Relaxed structures: CsRbH2

One point defect at a time was put into CsRbH2: Rb vacancy; Rb-on-Cs antisite. The perfect cell has 28 atoms. Its lattice was held, and the atoms relaxed.

A neutral Rb vacancy in CsRbH2 (R-3m), 28-atom cell, relaxed in PBEsol (GPAW):
{"group": "R-3", "cell": {"a": 11.336, "c": 21.159}, "sites": [["Cs", "3b", 0, 0, 0.5], ["Cs", "18f", 0.0545, 0.2316, 0.1587], ["H", "6c", 0, 0, 0.2533], ["H", "18f", 0.0465, 0.2364, 0.4125], ["H", "18f", 0.0588, 0.2723, 0.9151], ["Rb", "18f", 0.0456, 0.2393, 0.6676]]}

A neutral Rb-on-Cs antisite in CsRbH2 (R-3m), 28-atom cell, relaxed in PBEsol (GPAW):
{"group": "R-3", "cell": {"a": 11.336, "c": 21.159}, "sites": [["Cs", "18f", 0.0485, 0.2388, 0.1662], ["H", "6c", 0, 0, 0.2546], ["H", "18f", 0.0463, 0.231, 0.4142], ["H", "18f", 0.0491, 0.2396, 0.922], ["Rb", "3a", 0, 0, 0], ["Rb", "3b", 0, 0, 0.5], ["Rb", "18f", 0.0464, 0.2368, 0.6662]]}
